Relaxed structures: ZrTiV2N4

In ZrTiV2N4, every V atom was replaced by Nb, Mo or Ru. Each began in the structure of ZrTiV2N4, and the atoms and the lattice relaxed within its symmetry.

ZrTiV2N4 (Pmmm), relaxed in PBEsol:
{"group": "Pmmm", "cell": {"a": 3.005, "b": 4.263, "c": 6.004}, "sites": [["N", "1f", 0.5, 0.5, 0], ["N", "1h", 0.5, 0.5, 0.5], ["N", "2q", 0, 0, 0.2654], ["Ti", "1d", 0.5, 0, 0.5], ["V", "2r", 0, 0.5, 0.2714], ["Zr", "1b", 0.5, 0, 0]]}

ZrTiNb2N4 (Pmmm), unstable to distortion according to a learned potential, relaxed in PBEsol:
{"group": "Pmmm", "cell": {"a": 3.097, "b": 4.392, "c": 6.194}, "sites": [["N", "1f", 0.5, 0.5, 0], ["N", "1h", 0.5, 0.5, 0.5], ["N", "2q", 0, 0, 0.2644], ["Nb", "2r", 0, 0.5, 0.257], ["Ti", "1d", 0.5, 0, 0.5], ["Zr", "1b", 0.5, 0, 0]]}

ZrTiMo2N4 (Pmmm), unstable to distortion according to a learned potential, relaxed in PBEsol:
{"group": "Pmmm", "cell": {"a": 3.058, "b": 4.361, "c": 6.105}, "sites": [["Mo", "2r", 0, 0.5, 0.2544], ["N", "1f", 0.5, 0.5, 0], ["N", "1h", 0.5, 0.5, 0.5], ["N", "2q", 0, 0, 0.2663], ["Ti", "1d", 0.5, 0, 0.5], ["Zr", "1b", 0.5, 0, 0]]}

ZrTiRu2N4 (Pmmm), spin-polarized, unstable to distortion according to a learned potential, relaxed in PBEsol:
{"group": "Pmmm", "cell": {"a": 3.044, "b": 4.322, "c": 6.131}, "sites": [["N", "1f", 0.5, 0.5, 0], ["N", "1h", 0.5, 0.5, 0.5], ["N", "2q", 0, 0, 0.2668], ["Ru", "2r", 0, 0.5, 0.2534], ["Ti", "1d", 0.5, 0, 0.5], ["Zr", "1b", 0.5, 0, 0]]}

ZrTiNb2N4 (Pmmm), held on the lattice of ZrTiV2N4, relaxed in r2SCAN:
{"group": "Pmmm", "cell": {"a": 3.032, "b": 4.298, "c": 6.038}, "sites": [["N", "1f", 0.5, 0.5, 0], ["N", "1h", 0.5, 0.5, 0.5], ["N", "2q", 0, 0, 0.2654], ["Nb", "2r", 0, 0.5, 0.2554], ["Ti", "1d", 0.5, 0, 0.5], ["Zr", "1b", 0.5, 0, 0]]}

ZrTiNb2N4 (Pmmm), held on the lattice of ZrTiV2N4, relaxed in PBEsol:
{"group": "Pmmm", "cell": {"a": 3.005, "b": 4.264, "c": 6.004}, "sites": [["N", "1f", 0.5, 0.5, 0], ["N", "1h", 0.5, 0.5, 0.5], ["N", "2q", 0, 0, 0.2657], ["Nb", "2r", 0, 0.5, 0.2547], ["Ti", "1d", 0.5, 0, 0.5], ["Zr", "1b", 0.5, 0, 0]]}
